Relaxed structures: Mg2TiSiO6

A uniaxial stress strained Mg2TiSiO6 along [11-20]. Positive strain is tensile. The atoms and the rest of the lattice relaxed, so that the only stress is the imposed one.

Mg2TiSiO6 (R3), -2.4% uniaxial strain along [11-20], relaxed in PBEsol (VASP):
10
Lattice="2.4121 -4.3897 -1.4546 -0.0069 -4.3818 2.8736 -2.4276 -4.3978 -1.4556" pbc="T T T"
O -0.918 -7.689 -1.703
O 0.537 -5.578 -1.563
Si -0.03 -11.19 -0.048
Mg -0.026 -8.35 -0.014
O 1.853 -7.677 0.002
Ti -0.002 -4.65 -0.035
Mg 0.007 -1.861 0.007
O -1.585 -5.592 0.276
O 1.009 -5.584 1.255
O -0.959 -7.677 1.64

Mg2TiSiO6 (R3), -1.2% uniaxial strain along [11-20], relaxed in PBEsol (VASP):
10
Lattice="2.4458 -4.3752 -1.4417 -0.0036 -4.3724 2.8688 -2.4534 -4.3794 -1.4419" pbc="T T T"
O -0.928 -7.662 -1.686
O 0.547 -5.564 -1.549
Si -0.015 -11.154 -0.02
Mg -0.013 -8.317 -0.005
O 1.885 -7.657 0.015
Ti -0.001 -4.636 -0.016
Mg 0.003 -1.847 0.004
O -1.597 -5.572 0.283
O 1.032 -5.568 1.254
O -0.97 -7.657 1.646

Mg2TiSiO6 (R3), +1.2% uniaxial strain along [11-20], relaxed in PBEsol (VASP):
10
Lattice="2.5132 -4.3508 -1.4225 0.0044 -4.3522 2.8569 -2.5049 -4.346 -1.4228" pbc="T T T"
O -0.945 -7.615 -1.663
O 0.564 -5.54 -1.528
Si 0.016 -11.092 0.016
Mg 0.013 -8.257 0.003
O 1.951 -7.62 0.032
Ti 0.002 -4.613 0.014
Mg -0.003 -1.821 -0.003
O -1.623 -5.532 0.291
O 1.075 -5.537 1.246
O -0.988 -7.618 1.65

Mg2TiSiO6 (R3), +2.4% uniaxial strain along [11-20], relaxed in PBEsol (VASP):
10
Lattice="2.5476 -4.3415 -1.4147 0.01 -4.3428 2.8509 -2.53 -4.331 -1.4161" pbc="T T T"
O -0.951 -7.595 -1.655
O 0.573 -5.529 -1.52
Si 0.035 -11.067 0.029
Mg 0.027 -8.233 0.004
O 1.987 -7.603 0.038
Ti 0.006 -4.604 0.026
Mg -0.006 -1.81 -0.006
O -1.636 -5.514 0.293
O 1.095 -5.522 1.242
O -0.994 -7.6 1.649

Mg2TiSiO6 (R3), +2.4% uniaxial strain along [11-20], other dimensions held, relaxed in PBEsol (VASP):
10
Lattice="2.5388 -4.3621 -1.4314 0 -4.3621 2.8629 -2.5388 -4.3621 -1.4314" pbc="T T T"
O -0.964 -7.638 -1.679
O 0.558 -5.558 -1.537
Si 0.008 -11.129 0.01
Mg 0.007 -8.279 -0.007
O 1.973 -7.637 0.026
Ti -0.006 -4.633 0.013
Mg -0.006 -1.828 -0.006
O -1.644 -5.545 0.289
O 1.083 -5.547 1.239
O -1.01 -7.637 1.651
